Relaxed structures: CdS

Biaxial strain was applied to CdS in the (001) plane. Positive strain is tensile. The atoms and the rest of the lattice relaxed, so that the only stress is the imposed one.

CdS (Fm-3m), -1% biaxial strain in the (001) plane, relaxed in r2SCAN (VASP):
{"group": "I4/mmm", "cell": {"a": 3.822, "c": 5.504}, "sites": [["Cd", "2a", 0, 0, 0], ["S", "2b", 0, 0, 0.5]]}

CdS (Fm-3m), -1% biaxial strain in the (001) plane, relaxed in PBEsol (Quantum ESPRESSO):
{"group": "I4/mmm", "cell": {"a": 3.778, "c": 5.438}, "sites": [["Cd", "2a", 0, 0, 0], ["S", "2b", 0, 0, 0.5]]}

CdS (Fm-3m), -1% biaxial strain in the (001) plane, relaxed in SCAN+rVV10 (VASP):
{"group": "I4/mmm", "cell": {"a": 3.808, "c": 5.476}, "sites": [["Cd", "2a", 0, 0, 0], ["S", "2b", 0, 0, 0.5]]}

CdS (Fm-3m), -1% biaxial strain in the (001) plane, relaxed in AM05 (SIESTA):
{"group": "I4/mmm", "cell": {"a": 3.791, "c": 5.451}, "sites": [["Cd", "2a", 0, 0, 0], ["S", "2b", 0, 0, 0.5]]}

CdS (Fm-3m), +1% biaxial strain in the (001) plane, relaxed in r2SCAN (VASP):
{"group": "I4/mmm", "cell": {"a": 3.899, "c": 5.417}, "sites": [["Cd", "2a", 0, 0, 0], ["S", "2b", 0, 0, 0.5]]}

CdS (Fm-3m), +1% biaxial strain in the (001) plane, relaxed in PBEsol (Quantum ESPRESSO):
{"group": "I4/mmm", "cell": {"a": 3.854, "c": 5.357}, "sites": [["Cd", "2a", 0, 0, 0], ["S", "2b", 0, 0, 0.5]]}

CdS (Fm-3m), +1% biaxial strain in the (001) plane, relaxed in SCAN+rVV10 (VASP):
{"group": "I4/mmm", "cell": {"a": 3.884, "c": 5.4}, "sites": [["Cd", "2a", 0, 0, 0], ["S", "2b", 0, 0, 0.5]]}

CdS (Fm-3m), +1% biaxial strain in the (001) plane, relaxed in AM05 (SIESTA):
{"group": "I4/mmm", "cell": {"a": 3.867, "c": 5.382}, "sites": [["Cd", "2a", 0, 0, 0], ["S", "2b", 0, 0, 0.5]]}

CdS (Fm-3m), +2% biaxial strain in the (001) plane, relaxed in r2SCAN (VASP):
{"group": "I4/mmm", "cell": {"a": 3.938, "c": 5.377}, "sites": [["Cd", "2a", 0, 0, 0], ["S", "2b", 0, 0, 0.5]]}

CdS (Fm-3m), +2% biaxial strain in the (001) plane, relaxed in PBEsol (Quantum ESPRESSO):
{"group": "I4/mmm", "cell": {"a": 3.893, "c": 5.319}, "sites": [["Cd", "2a", 0, 0, 0], ["S", "2b", 0, 0, 0.5]]}

CdS (Fm-3m), +2% biaxial strain in the (001) plane, relaxed in SCAN+rVV10 (VASP):
{"group": "I4/mmm", "cell": {"a": 3.923, "c": 5.361}, "sites": [["Cd", "2a", 0, 0, 0], ["S", "2b", 0, 0, 0.5]]}

CdS (Fm-3m), +2% biaxial strain in the (001) plane, relaxed in AM05 (SIESTA):
{"group": "I4/mmm", "cell": {"a": 3.906, "c": 5.348}, "sites": [["Cd", "2a", 0, 0, 0], ["S", "2b", 0, 0, 0.5]]}

CdS (Fm-3m), +2% biaxial strain in the (001) plane, other dimensions held, relaxed in r2SCAN (VASP):
{"group": "I4/mmm", "cell": {"a": 3.938, "c": 5.46}, "sites": [["Cd", "2a", 0, 0, 0], ["S", "2b", 0, 0, 0.5]]}

CdS (Fm-3m), +2% biaxial strain in the (001) plane, other dimensions held, relaxed in PBEsol (Quantum ESPRESSO):
{"group": "I4/mmm", "cell": {"a": 3.893, "c": 5.397}, "sites": [["Cd", "2a", 0, 0, 0], ["S", "2b", 0, 0, 0.5]]}

CdS (Fm-3m), +2% biaxial strain in the (001) plane, other dimensions held, relaxed in SCAN+rVV10 (VASP):
{"group": "I4/mmm", "cell": {"a": 3.923, "c": 5.439}, "sites": [["Cd", "2a", 0, 0, 0], ["S", "2b", 0, 0, 0.5]]}

CdS (Fm-3m), +2% biaxial strain in the (001) plane, other dimensions held, relaxed in AM05 (SIESTA):
{"group": "I4/mmm", "cell": {"a": 3.906, "c": 5.415}, "sites": [["Cd", "2a", 0, 0, 0], ["S", "2b", 0, 0, 0.5]]}
